Relaxed structures from a DFT study of Ta on Si's site in Si3N4 (P63/m)

They can include metastable forms and reference structures, such as a clean host or a free molecule. Learned potentials proposed many of the starting structures, and made any amorphous part.

A periodic cell (N96Si71Ta, charge -4, atomic moments summing to 0.6 μB), relaxed in r2SCAN:
168
Lattice="0 13.1731 0 11.4083 6.5866 0 -3.8028 6.5866 -11.6244" pbc="T T T"
N -3.194 6.85 -10.879
N 1.04 11 -10.903
N 3.82 10.979 -10.9
Si -2.216 11.657 -10.897
Si 5.412 11.7 -10.898
Si 2.436 12.017 -10.91
N -2.349 13.413 -10.9
N 5.122 13.408 -10.899
N 1.288 15.146 -10.918
Ta 7.821 15.228 -10.895
Si -0.279 15.982 -10.911
N -2.747 17.453 -10.896
N 4.807 17.595 -10.896
N 7.68 17.565 -10.889
N -0.084 17.661 -10.903
Si 1.498 18.266 -10.897
Si 6.301 18.508 -10.888
Si -1.763 18.949 -10.891
N 1.419 20.005 -10.894
N 5.174 21.713 -10.877
Si 3.592 22.43 -10.886
N 2.375 12.967 -9.461
Si -2.412 14.34 -9.451
Si 2.154 14.697 -9.49
N 3.725 15.376 -9.46
Si 3.999 17.086 -9.458
N 2.407 17.804 -9.456
Si 7.824 23.663 -9.451
Si -1.692 8.213 -9.37
N 0 8.83 -9.377
N 2.779 8.758 -9.439
Si 0.22 10.516 -9.444
N 6.233 11.206 -9.442
N -1.326 11.276 -9.435
Si 5.133 14.358 -9.413
N -1.038 15.385 -9.446
N 6.202 19.531 -9.447
Si 1.33 20.93 -9.437
Si 6.014 21.244 -9.437
N 7.592 21.943 -9.42
N -1.247 6.462 -9.33
N 6.404 15.407 -9.229
Si -1.339 5.462 -7.983
Si 3.592 9.245 -8.001
N 1.034 11.003 -7.979
N 3.805 10.958 -8.004
Si -2.209 11.654 -7.998
Si 5.391 11.651 -7.995
Si 2.433 12.013 -8.012
N 5.143 13.35 -7.967
N -2.391 13.387 -7.995
N 1.346 15.12 -8.023
Si 7.408 15.829 -7.97
Si -0.221 15.861 -8.009
N 4.791 17.622 -7.993
Si 1.598 18.248 -7.998
Si 6.233 18.586 -8.002
N 1.441 19.973 -7.976
N 5.176 21.711 -7.985
N 8.639 24.189 -7.992
N 0.019 17.558 -7.947
N 7.616 17.567 -7.946
N -2.417 8.578 -7.78
N 2.408 12.959 -6.566
Si 2.225 14.684 -6.604
N -1.024 15.353 -6.56
N 3.812 15.369 -6.571
Si 4.016 17.087 -6.551
N -1.371 6.364 -6.477
Si 1.391 7.738 -6.531
N 0.021 8.78 -6.478
N 2.797 8.754 -6.538
Si 0.218 10.495 -6.536
Si 7.833 10.512 -6.545
N -1.353 11.226 -6.533
N 6.239 11.199 -6.541
Si 5.206 14.335 -6.541
N 6.593 15.352 -6.464
N 2.433 17.791 -6.535
N 6.206 19.55 -6.54
Si 8.99 20.918 -6.548
Si 6.023 21.272 -6.54
N 7.609 21.964 -6.535
Si -1.57 8.086 -6.434
N 1.389 15.13 -5.18
N 0.018 4.373 -5.073
Si 1.6 5.061 -5.081
Si -1.361 5.414 -5.051
N 1.423 6.789 -5.077
N 5.184 8.547 -5.088
Si 3.603 9.257 -5.095
N 1.029 10.995 -5.083
N 3.814 10.967 -5.119
N 8.625 11.002 -5.075
Si 5.401 11.655 -5.089
Si 2.435 12.01 -5.112
N 5.226 13.374 -5.083
Si -0.196 15.829 -5.114
N 4.827 17.592 -5.097
N 7.621 17.559 -5.061
Si 9.207 18.245 -5.086
Si 6.238 18.597 -5.093
N 9.005 19.966 -5.098
N 8.999 15.137 -4.989
Si 7.414 15.836 -5.046
N 2.784 8.766 -3.651
N 2.429 12.954 -3.686
Si 2.234 14.677 -3.735
N -1.019 15.343 -3.698
N 3.826 15.368 -3.696
N 2.45 4.633 -3.635
N 6.2 6.379 -3.644
Si 1.388 7.74 -3.626
Si 6.019 8.102 -3.631
N 0.01 8.785 -3.602
N 7.604 8.786 -3.634
Si 0.227 10.508 -3.618
Si 7.815 10.503 -3.623
N 6.228 11.2 -3.637
N 10.019 12.954 -3.597
Si 5.199 14.328 -3.633
Si 9.832 14.676 -3.568
N 6.6 15.347 -3.598
Si 4.024 17.083 -3.641
N 10.047 17.798 -3.631
Si 8.997 20.921 -3.637
N 1.386 15.168 -2.388
Si -0.2 2.65 -2.196
N 0.012 4.388 -2.203
Si 1.595 5.062 -2.172
Si 6.237 5.432 -2.188
N 1.42 6.797 -2.181
N 5.148 8.535 -2.2
Si 3.582 9.278 -2.193
N 1.035 11.015 -2.174
N 3.817 10.976 -2.235
N 8.591 11.029 -2.176
Si 5.397 11.663 -2.172
Si 2.458 12.053 -2.181
N 5.242 13.387 -2.186
N 7.609 17.55 -2.172
N 4.838 17.594 -2.2
Si 9.195 18.242 -2.178
N 8.932 19.939 -2.21
Si 10.037 11.991 -2.146
N 8.98 15.125 -2.134
Si 7.396 15.835 -2.144
N 10.21 8.81 -0.934
Si 8.932 7.77 -0.761
N 2.766 8.799 -0.754
N 2.542 13.049 -0.831
Si 2.109 14.802 -0.799
N 3.803 15.416 -0.796
Si 4.024 3.928 -0.736
N 2.476 4.686 -0.734
N 6.175 6.382 -0.738
Si 1.392 7.752 -0.725
Si 5.955 8.112 -0.724
N -0.013 8.767 -0.732
N 7.526 8.791 -0.731
Si 0.218 10.489 -0.716
Si 7.799 10.5 -0.711
N 6.207 11.218 -0.715
N 10.006 12.941 -0.701
Si 5.134 14.345 -0.726
Si 9.818 14.655 -0.692
N 6.58 15.348 -0.707
N 10.037 17.797 -0.729

A periodic cell (N48Si35Ta, charge +1), relaxed in HSE06:
84
Lattice="3.8028 -6.5866 5.8122 -7.6055 0 5.8122 -3.8028 -6.5866 -5.8122" pbc="T T T"
N -2.77 -8.77 -2.177
N -2.425 -4.604 -2.173
N -6.24 -6.419 -2.137
Si -4.017 -3.922 -2.081
N -1.119 -11.04 -0.916
Si -3.578 -9.283 -0.733
N -5.147 -8.553 -0.71
N -9.005 -6.799 -0.733
N -1.439 -6.769 -0.733
Si -6.222 -5.447 -0.7
Si -1.584 -5.04 -0.716
N -4.817 -4.433 -0.661
N -1.371 -1.961 -0.735
Ta -0.327 -10.49 0.729
N -2.687 -8.86 0.729
N -7.592 -8.78 0.722
N 0.043 -8.619 0.725
Si -6.002 -8.109 0.732
Si -8.973 -7.742 0.725
Si -1.4 -7.667 0.729
N -6.201 -6.39 0.745
N -2.413 -4.594 0.738
N -3.79 -2.191 0.726
Si -2.196 -1.523 0.727
Si -4.003 -3.907 0.762
Si -2.515 -12.078 2.232
Si -5.421 -11.665 2.163
N -3.836 -10.988 2.178
Si -3.581 -9.281 2.189
N -5.151 -8.551 2.177
N -9.007 -6.798 2.186
N -1.442 -6.772 2.192
Si -6.212 -5.436 2.186
Si 1.381 -5.416 2.162
Si -9.157 -5.081 2.214
Si -1.586 -5.042 2.191
N -7.588 -4.388 2.19
N -4.817 -4.413 2.19
N 0.006 -4.38 2.185
Si -7.377 -2.673 2.181
Si 0.222 -2.666 2.177
N -1.362 -1.96 2.185
N -1.121 -11.05 2.369
Si -7.815 -10.489 3.538
N -6.241 -11.211 3.623
N -7.594 -8.781 3.64
N -2.773 -8.774 3.632
N -0.007 -8.802 3.623
Si -5.996 -8.1 3.63
Si 1.589 -8.131 3.617
Si -8.984 -7.741 3.637
Si -1.382 -7.743 3.632
N -6.196 -6.381 3.636
N 1.357 -6.417 3.586
N -2.428 -4.605 3.635
Si -4.011 -3.908 3.627
N -6.577 -2.168 3.63
N -3.792 -2.203 3.628
Si -2.201 -1.545 3.648
Si -5.168 -1.162 3.627
Si -5.358 -11.674 5.048
Si 1.292 -5.489 5.032
N -3.788 -10.978 5.077
Si -3.576 -9.263 5.086
N -5.159 -8.551 5.082
N -1.398 -6.796 5.083
Si -6.218 -5.407 5.069
Si -1.615 -5.074 5.083
N -7.601 -4.376 5.084
N -4.825 -4.39 5.061
N -0.028 -4.402 5.086
Si -7.385 -2.66 5.082
N -6.173 -11.245 6.537
N -2.773 -8.765 6.538
Si -5.937 -8.029 6.53
Si -1.373 -7.747 6.536
N 1.433 -6.367 6.537
N -6.148 -6.332 6.52
N -2.446 -4.628 6.528
Si -4.017 -3.904 6.5
N -6.581 -2.163 6.537
N -4.826 -4.399 7.937
N -5.162 -8.556 7.981
N -1.393 -6.795 7.986

A periodic cell (N48Si35Ta, net moment 1 μB), relaxed in HSE06:
84
Lattice="3.8028 -6.5866 5.8122 -7.6055 0 5.8122 -3.8028 -6.5866 -5.8122" pbc="T T T"
N -2.771 -8.763 -2.178
N -2.41 -4.591 -2.169
N -6.253 -6.426 -2.14
Si -4.008 -3.927 -2.062
N -1.12 -11.039 -0.993
Si -3.567 -9.292 -0.732
N -5.138 -8.553 -0.71
N -9.003 -6.803 -0.74
N -1.456 -6.76 -0.738
Si -6.229 -5.449 -0.708
Si -1.579 -5.034 -0.722
N -1.37 -1.968 -0.736
N -4.814 -4.443 -0.64
Ta -0.445 -10.465 0.729
N -2.669 -8.872 0.729
N -7.587 -8.778 0.712
N 0.026 -8.568 0.729
Si -5.996 -8.108 0.73
Si -8.972 -7.734 0.723
Si -1.394 -7.651 0.731
N -6.204 -6.391 0.746
N -2.403 -4.587 0.742
N -3.793 -2.199 0.733
Si -2.198 -1.529 0.727
Si -4.001 -3.915 0.771
Si -2.475 -12.059 2.219
Si -5.408 -11.668 2.165
N -3.828 -10.995 2.17
Si -3.572 -9.294 2.188
N -5.14 -8.548 2.174
N -9.001 -6.798 2.188
N -1.468 -6.764 2.202
Si -6.225 -5.435 2.187
Si 1.396 -5.418 2.168
Si -9.19 -5.073 2.181
Si -1.579 -5.037 2.195
N -7.599 -4.392 2.19
N -4.817 -4.423 2.197
N 0.016 -4.381 2.186
Si -7.387 -2.679 2.181
Si 0.227 -2.666 2.178
N -1.362 -1.969 2.186
N -1.12 -11.056 2.445
Si -7.799 -10.491 3.521
N -6.224 -11.207 3.614
N -7.586 -8.777 3.623
N -2.779 -8.774 3.636
N -0.01 -8.801 3.644
Si -5.991 -8.101 3.63
Si 1.583 -8.127 3.617
Si -8.978 -7.738 3.636
Si -1.384 -7.746 3.634
N -6.193 -6.381 3.638
N 1.348 -6.419 3.588
N -2.42 -4.597 3.64
Si -4.006 -3.91 3.626
N -6.575 -2.173 3.628
N -3.79 -2.207 3.624
Si -2.2 -1.541 3.648
Si -5.165 -1.162 3.626
Si 1.332 -5.467 5.043
Si -5.388 -11.669 5.077
N -3.797 -10.983 5.078
Si -3.584 -9.272 5.088
N -5.159 -8.547 5.083
N -1.411 -6.8 5.087
Si -6.209 -5.409 5.074
Si -1.604 -5.077 5.085
N -7.591 -4.377 5.09
N -4.817 -4.391 5.056
N -0.023 -4.407 5.085
Si -7.384 -2.66 5.081
N -6.208 -11.273 6.534
N -2.777 -8.772 6.539
Si -5.961 -8.039 6.532
Si -1.377 -7.753 6.536
N 1.439 -6.384 6.535
N -6.129 -6.328 6.522
N -2.437 -4.626 6.527
Si -4.007 -3.903 6.491
N -6.579 -2.161 6.536
N -4.816 -4.394 7.916
N -5.165 -8.553 7.983
N -1.402 -6.802 7.982

A periodic cell (N48Si35Ta, charge -1), relaxed in HSE06:
84
Lattice="3.8028 -6.5866 5.8122 -7.6055 0 5.8122 -3.8028 -6.5866 -5.8122" pbc="T T T"
N -2.784 -8.751 -2.178
N -6.272 -6.398 -2.198
N -2.393 -4.578 -2.153
Si -3.982 -3.912 -2.033
N -1.067 -11.041 -1.055
Si -6.247 -5.448 -0.756
Si -3.589 -9.285 -0.733
N -5.151 -8.524 -0.72
N -9.027 -6.795 -0.742
N -1.466 -6.756 -0.739
Si -1.573 -5.032 -0.716
N -1.384 -2.006 -0.732
N -4.82 -4.458 -0.635
Ta -0.569 -10.473 0.726
N -2.679 -8.862 0.726
N -7.598 -8.768 0.703
N -0.003 -8.569 0.73
Si -6.009 -8.089 0.72
Si -8.986 -7.725 0.721
Si -1.403 -7.647 0.733
N -6.232 -6.376 0.729
N -2.409 -4.595 0.748
N -3.832 -2.246 0.743
Si -2.232 -1.6 0.73
Si -4.024 -3.951 0.779
Si -2.417 -11.984 2.078
Si -5.394 -11.667 2.159
N -3.833 -10.981 2.167
Si -3.586 -9.29 2.182
N -5.147 -8.522 2.167
N -9.02 -6.786 2.185
N -1.481 -6.761 2.208
Si -6.256 -5.431 2.182
Si 1.406 -5.422 2.214
Si -9.227 -5.058 2.167
Si -1.578 -5.035 2.204
N -7.626 -4.384 2.187
N -4.833 -4.443 2.209
N 0.017 -4.385 2.189
Si -7.412 -2.671 2.184
Si 0.218 -2.672 2.183
N -1.38 -2.006 2.189
N -1.06 -11.073 2.501
Si -7.771 -10.474 3.49
N -6.206 -11.19 3.597
N -7.589 -8.757 3.598
N -2.793 -8.77 3.637
Si -5.999 -8.086 3.628
Si 1.575 -8.083 3.64
Si -8.988 -7.73 3.632
Si -1.393 -7.743 3.641
N -6.21 -6.37 3.643
N 1.357 -6.386 3.646
N -2.432 -4.601 3.641
Si -4.013 -3.907 3.625
N -6.587 -2.173 3.629
N -3.802 -2.203 3.622
Si -2.216 -1.501 3.631
Si -5.176 -1.155 3.624
N -0.011 -8.782 3.671
Si -5.418 -11.653 5.087
N -3.818 -10.978 5.082
Si -3.603 -9.27 5.087
N -5.176 -8.537 5.085
N -1.439 -6.803 5.094
Si -6.208 -5.414 5.093
Si -1.601 -5.076 5.084
N -7.585 -4.381 5.105
N -4.82 -4.392 5.055
N -0.038 -4.392 5.075
Si -7.392 -2.665 5.085
Si 1.388 -5.384 5.185
N -6.264 -11.265 6.531
N -2.799 -8.771 6.541
Si -5.993 -8.047 6.543
Si -1.387 -7.761 6.538
N 1.367 -6.497 6.534
N -6.131 -6.328 6.545
N -2.437 -4.618 6.524
Si -4.006 -3.897 6.484
N -6.589 -2.158 6.539
N -4.815 -4.381 7.901
N -5.185 -8.54 7.996
N -1.43 -6.805 7.978

A periodic cell (N48Si35Ta, charge -2, net moment 1 μB), relaxed in HSE06:
84
Lattice="3.8028 -6.5866 5.8122 -7.6055 0 5.8122 -3.8028 -6.5866 -5.8122" pbc="T T T"
N -2.794 -8.748 -2.177
N -6.331 -6.4 -2.2
N -2.349 -4.541 -2.142
Si -3.975 -3.971 -2.068
N -1.016 -11.179 -1.064
Si -6.258 -5.452 -0.772
Si -3.604 -9.279 -0.734
N -5.168 -8.518 -0.724
N -9.043 -6.783 -0.734
N -1.478 -6.743 -0.742
Si -1.562 -5.02 -0.713
N -1.393 -2.003 -0.733
N -4.816 -4.482 -0.645
Ta -0.615 -10.389 0.728
N -7.609 -8.764 0.706
N -2.707 -8.826 0.718
N 0.006 -8.503 0.732
Si -6.02 -8.083 0.72
Si -8.996 -7.713 0.727
Si -1.412 -7.632 0.732
N -6.243 -6.373 0.729
N -2.406 -4.589 0.75
N -3.846 -2.263 0.737
Si -2.252 -1.604 0.726
Si -4.031 -3.966 0.767
Si -2.394 -11.956 2.022
Si -5.383 -11.658 2.164
N -3.83 -10.969 2.171
Si -3.593 -9.283 2.176
N -5.161 -8.516 2.169
N -9.022 -6.779 2.191
N -1.505 -6.754 2.211
Si -6.261 -5.432 2.183
Si 1.405 -5.422 2.229
Si -9.235 -5.038 2.162
Si -1.582 -5.031 2.207
N -4.83 -4.455 2.206
N -7.617 -4.379 2.196
N 0.013 -4.381 2.188
Si -7.411 -2.668 2.185
Si 0.206 -2.668 2.184
N -1.392 -2.003 2.188
N -0.942 -11.28 2.501
Si -7.772 -10.51 3.524
N -6.181 -11.165 3.595
N -7.606 -8.773 3.618
N -2.794 -8.775 3.63
N -0.028 -8.82 3.65
Si -6.014 -8.096 3.634
Si 1.553 -8.093 3.634
Si -1.389 -7.755 3.632
Si -8.994 -7.73 3.637
N -6.218 -6.372 3.648
N 1.298 -6.403 3.64
N -2.438 -4.596 3.642
Si -4.017 -3.904 3.622
N -6.588 -2.167 3.634
N -3.815 -2.202 3.618
Si -2.233 -1.485 3.627
Si -5.179 -1.14 3.629
Si -5.43 -11.629 5.103
N -3.816 -10.971 5.085
Si -3.602 -9.27 5.086
N -5.168 -8.522 5.085
N -1.453 -6.808 5.086
Si -6.201 -5.409 5.097
Si -1.605 -5.077 5.082
N -7.574 -4.373 5.117
N -4.815 -4.387 5.055
N -0.051 -4.383 5.066
Si -7.398 -2.655 5.086
Si 1.387 -5.371 5.22
N -6.244 -11.211 6.538
N -2.799 -8.769 6.541
Si -5.986 -8.033 6.545
Si -1.386 -7.759 6.536
N 1.287 -6.525 6.528
N -6.105 -6.311 6.548
N -2.437 -4.616 6.526
Si -4.008 -3.896 6.495
N -6.598 -2.15 6.543
N -4.816 -4.379 7.911
N -5.177 -8.527 7.997
N -1.447 -6.801 7.978

A periodic cell (N48Si35Ta, charge -3), relaxed in HSE06:
84
Lattice="3.8028 -6.5866 5.8122 -7.6055 0 5.8122 -3.8028 -6.5866 -5.8122" pbc="T T T"
N -2.821 -8.715 -2.214
N -6.348 -6.416 -2.169
N -2.272 -4.494 -2.12
Si -3.94 -4.072 -2.092
N -1.102 -11.032 -0.9
Si -3.645 -9.246 -0.775
N -1.441 -6.718 -0.754
N -5.222 -8.551 -0.741
N -9.052 -6.767 -0.731
Si -6.274 -5.456 -0.744
Si -1.522 -5.009 -0.7
N -4.806 -4.494 -0.661
N -1.38 -1.987 -0.744
N -2.745 -8.718 0.568
N -7.631 -8.765 0.687
N 0.026 -8.525 0.695
Si -8.989 -7.705 0.723
Si -1.393 -7.642 0.707
N -6.25 -6.376 0.726
N -3.834 -2.231 0.713
Si -2.24 -1.561 0.706
Si -6.003 -8.11 0.774
N -2.396 -4.58 0.752
Si -4.019 -3.945 0.752
Ta -0.682 -10.357 0.963
Si -2.347 -12.01 2.106
Si -2.869 -9.624 2.085
Si -5.394 -11.622 2.206
N -3.811 -11.053 2.242
N -5.213 -8.551 2.162
N -9.017 -6.763 2.182
N -1.45 -6.762 2.202
Si -6.24 -5.445 2.182
Si 1.401 -5.415 2.199
Si -9.21 -5.022 2.163
Si -1.58 -5.045 2.21
N -7.587 -4.375 2.201
N -4.813 -4.444 2.195
N 0.01 -4.371 2.193
Si -7.393 -2.668 2.169
Si 0.193 -2.646 2.164
N -1.411 -1.986 2.173
N -0.668 -11.662 2.493
N -6.25 -11.193 3.641
Si -7.82 -10.475 3.61
N 0 -8.886 3.594
N -7.631 -8.757 3.642
Si -5.994 -8.113 3.564
Si 1.57 -8.138 3.606
Si -1.369 -7.799 3.61
Si -8.998 -7.713 3.63
N -6.21 -6.364 3.648
N 1.336 -6.415 3.618
N -2.435 -4.605 3.647
Si -4.015 -3.905 3.627
N -6.587 -2.155 3.627
N -3.834 -2.202 3.6
Si -2.253 -1.501 3.633
Si -5.185 -1.121 3.627
N -2.765 -8.782 3.654
Si -3.616 -9.254 5.049
Si -5.437 -11.604 5.131
N -3.817 -10.962 5.087
N -5.172 -8.513 5.061
N -1.408 -6.812 5.066
Si -6.185 -5.414 5.087
Si 1.344 -5.416 5.11
Si -1.607 -5.082 5.098
N -7.542 -4.358 5.14
N -4.8 -4.391 5.072
N -0.048 -4.379 5.078
Si -7.386 -2.645 5.078
N -2.798 -8.762 6.525
Si -5.976 -8.047 6.512
Si -1.397 -7.745 6.53
N 1.352 -6.462 6.496
N -6.099 -6.315 6.543
N -2.445 -4.634 6.543
Si -4.008 -3.886 6.528
N -6.606 -2.13 6.534
N -6.209 -11.138 6.56
N -5.156 -8.521 7.975
N -1.459 -6.789 7.976
N -4.82 -4.379 7.962

A periodic cell (N48Si35Ta, charge -4, net moment 1 μB), relaxed in HSE06:
84
Lattice="3.8028 -6.5866 5.8122 -7.6055 0 5.8122 -3.8028 -6.5866 -5.8122" pbc="T T T"
N -2.778 -8.695 -2.177
N -6.225 -6.385 -2.16
Si -3.994 -3.929 -2.144
N -2.413 -4.605 -1.962
N -1.172 -10.932 -0.907
N -8.859 -6.695 -0.819
Si -3.57 -9.236 -0.72
N -5.17 -8.523 -0.709
N -1.348 -6.817 -0.66
Si -6.246 -5.394 -0.723
N -4.816 -4.399 -0.659
N -1.337 -1.934 -0.72
Si -1.554 -5.104 -0.621
Ta 0.221 -11.101 0.749
N -7.667 -8.668 0.712
N -2.77 -8.739 0.732
Si -6.084 -8.065 0.732
Si -1.271 -7.833 0.75
Si -9.341 -7.376 0.745
N -6.179 -6.327 0.74
N -3.754 -2.195 0.728
Si -2.171 -1.467 0.73
N 0.103 -8.784 0.768
N -10.753 -6.277 0.771
N -2.409 -4.631 0.808
Si -3.991 -3.916 0.754
N -3.847 -10.956 2.13
Si -2.452 -11.977 2.213
Si -3.583 -9.249 2.17
N -5.166 -8.509 2.168
N -1.371 -6.81 2.188
Si -6.261 -5.401 2.196
Si 1.419 -5.401 2.182
Si -1.564 -5.095 2.217
N -4.824 -4.393 2.192
N 0.009 -4.385 2.219
Si 0.239 -2.663 2.187
Si -7.35 -2.63 2.202
N -1.353 -1.949 2.187
N -8.826 -6.692 2.302
Si -9.274 -4.944 2.272
N -7.585 -4.318 2.254
N -1.178 -10.927 2.39
N -6.246 -11.188 3.452
Si -7.811 -10.484 3.621
N -7.565 -8.768 3.65
N -2.785 -8.706 3.625
Si -5.991 -8.086 3.637
Si 1.607 -8.097 3.634
Si -1.344 -7.751 3.63
N -6.149 -6.353 3.65
N 1.364 -6.388 3.613
N -2.444 -4.637 3.627
Si -4.013 -3.894 3.624
N -3.769 -2.196 3.593
Si -2.193 -1.499 3.646
Si -5.118 -1.104 3.64
N 0.029 -8.784 3.681
Si -8.921 -7.706 3.652
N -6.539 -2.132 3.659
Si -5.477 -11.53 5.015
N -3.788 -10.915 5.025
Si -3.566 -9.228 5.082
N -5.118 -8.48 5.087
N -1.393 -6.784 5.078
Si -6.19 -5.408 5.099
Si 1.352 -5.391 5.054
Si -1.618 -5.055 5.076
N -7.583 -4.388 5.132
N -4.823 -4.356 5.064
N -0.05 -4.364 5.077
Si -7.361 -2.669 5.105
N -2.745 -8.74 6.54
Si -5.997 -8.093 6.55
Si -1.33 -7.742 6.525
N -6.13 -6.342 6.544
N 1.349 -6.343 6.538
N -2.483 -4.595 6.472
Si -4.053 -3.767 6.52
N -6.534 -2.27 6.553
N -1.379 -6.788 7.95
Si -1.616 -5.06 7.894
N -4.828 -4.351 7.946
N -5.105 -8.475 8.011

A periodic cell (N48Si35Ta, charge -5), relaxed in HSE06:
84
Lattice="3.8028 -6.5866 5.8122 -7.6055 0 5.8122 -3.8028 -6.5866 -5.8122" pbc="T T T"
N -3.45 -6.201 -4.879
N -2.761 -8.705 -2.19
N -6.261 -6.389 -2.176
N -2.335 -4.606 -1.911
N -1.196 -10.891 -0.888
N -9.023 -6.687 -0.761
Si -3.544 -9.249 -0.729
N -5.114 -8.496 -0.732
N -1.327 -6.83 -0.667
Si -6.203 -5.377 -0.749
N -4.759 -4.424 -0.745
N -1.328 -1.93 -0.721
Si -1.511 -5.122 -0.584
N -7.507 -8.784 0.702
N -2.753 -8.746 0.725
Si -6.027 -8.078 0.73
Si -1.269 -7.828 0.748
N -6.16 -6.326 0.719
Si -3.976 -3.945 0.69
N -3.745 -2.219 0.72
Si -2.175 -1.473 0.729
Ta 0.26 -10.946 0.843
N 0.136 -8.734 0.762
Si -9.686 -7.17 0.786
N -2.388 -4.648 0.821
N -3.92 -10.978 2.112
Si -2.52 -11.981 2.191
Si -3.539 -9.293 2.176
N -5.099 -8.486 2.178
N -1.36 -6.818 2.194
Si -6.239 -5.403 2.174
Si -1.556 -5.105 2.231
N -4.8 -4.394 2.164
N 0.017 -4.386 2.221
Si 0.232 -2.664 2.192
Si -7.331 -2.642 2.205
N -1.365 -1.965 2.191
N -8.898 -6.685 2.274
Si -9.278 -4.9 2.304
N -7.563 -4.324 2.268
N -1.38 -10.812 2.359
Si -0.093 -10.555 3.436
N -6.269 -11.194 3.454
Si -7.823 -10.477 3.638
N -7.55 -8.757 3.644
N 0.057 -8.795 3.648
N -2.776 -8.705 3.638
Si -5.968 -8.086 3.62
Si 1.616 -8.095 3.63
Si -1.319 -7.785 3.63
Si -8.914 -7.705 3.625
N -6.152 -6.352 3.638
N 1.388 -6.381 3.616
N -2.436 -4.648 3.635
Si -4.003 -3.891 3.612
N -3.771 -2.189 3.612
N -6.534 -2.159 3.672
Si -2.19 -1.497 3.651
Si -5.134 -1.113 3.696
Si -5.514 -11.484 5.035
N -3.786 -10.926 5.016
N -4.807 -4.364 5.049
Si -3.551 -9.241 5.08
N -5.1 -8.473 5.085
N -1.365 -6.819 5.075
Si -6.163 -5.406 5.089
Si 1.363 -5.385 5.065
Si -1.609 -5.098 5.078
N -0.055 -4.374 5.074
Si -7.359 -2.674 5.114
N -7.55 -4.39 5.17
N -2.732 -8.754 6.542
Si -5.955 -8.062 6.548
Si -1.313 -7.761 6.539
N 1.289 -6.364 6.528
N -6.096 -6.326 6.542
N -2.508 -4.742 6.465
Si -4.001 -3.808 6.516
N -6.561 -2.209 6.56
Si -1.659 -5.107 7.902
N -4.824 -4.344 7.947
N -5.075 -8.461 8.009
N -1.385 -6.826 7.987
Si -6.17 -5.392 7.999

A periodic cell (N48Si35Ta, charge +1), relaxed in DD-RSH-CAM:
84
Lattice="3.8028 -6.5866 5.8122 -7.6055 0 5.8122 -3.8028 -6.5866 -5.8122" pbc="T T T"
N -2.777 -8.771 -2.177
N -2.42 -4.607 -2.174
N -6.238 -6.413 -2.138
Si -4.012 -3.922 -2.082
N -1.113 -11.036 -0.912
Si -3.585 -9.281 -0.733
N -5.153 -8.551 -0.711
N -9.005 -6.806 -0.734
N -1.439 -6.774 -0.733
Si -6.218 -5.443 -0.7
Si -1.582 -5.045 -0.717
N -4.811 -4.431 -0.662
N -1.375 -1.958 -0.735
Ta -0.314 -10.491 0.729
N -2.696 -8.856 0.729
N -7.592 -8.781 0.722
N 0.041 -8.618 0.726
Si -6.005 -8.105 0.732
Si -8.976 -7.747 0.725
Si -1.403 -7.67 0.729
N -6.199 -6.385 0.745
N -2.409 -4.599 0.738
N -3.791 -2.192 0.726
Si -2.2 -1.518 0.727
Si -3.997 -3.908 0.761
Si -2.51 -12.071 2.233
Si -5.418 -11.67 2.163
N -3.835 -10.988 2.179
Si -3.588 -9.281 2.189
N -5.157 -8.549 2.177
N -9.006 -6.805 2.187
N -1.442 -6.776 2.192
Si -6.207 -5.431 2.187
Si 1.384 -5.411 2.162
Si -9.151 -5.089 2.215
Si -1.584 -5.047 2.191
N -7.587 -4.388 2.19
N -4.811 -4.411 2.19
N 0.006 -4.38 2.185
Si -7.383 -2.673 2.181
Si 0.215 -2.665 2.177
N -1.367 -1.956 2.184
N -1.114 -11.046 2.366
Si -7.81 -10.491 3.538
N -6.236 -11.215 3.623
N -7.594 -8.783 3.64
N -2.779 -8.775 3.633
N -0.008 -8.802 3.624
Si -5.999 -8.095 3.631
Si 1.586 -8.124 3.618
Si -8.987 -7.747 3.638
Si -1.386 -7.747 3.632
N -6.194 -6.376 3.636
N 1.359 -6.41 3.587
N -2.424 -4.608 3.636
Si -4.005 -3.908 3.627
N -6.582 -2.17 3.63
N -3.793 -2.203 3.628
Si -2.205 -1.539 3.647
Si -5.172 -1.168 3.627
Si -5.352 -11.681 5.047
Si 1.296 -5.482 5.032
N -3.787 -10.978 5.076
Si -3.583 -9.263 5.086
N -5.163 -8.547 5.083
N -1.4 -6.801 5.083
Si -6.214 -5.402 5.069
Si -1.612 -5.079 5.083
N -7.601 -4.376 5.084
N -4.819 -4.389 5.061
N -0.028 -4.402 5.085
Si -7.392 -2.66 5.082
N -6.163 -11.252 6.537
N -2.779 -8.767 6.538
Si -5.942 -8.022 6.531
Si -1.376 -7.752 6.536
N 1.432 -6.361 6.537
N -6.149 -6.326 6.521
N -2.442 -4.632 6.528
Si -4.011 -3.905 6.501
N -6.586 -2.164 6.537
N -4.821 -4.398 7.938
N -5.167 -8.551 7.981
N -1.395 -6.801 7.986
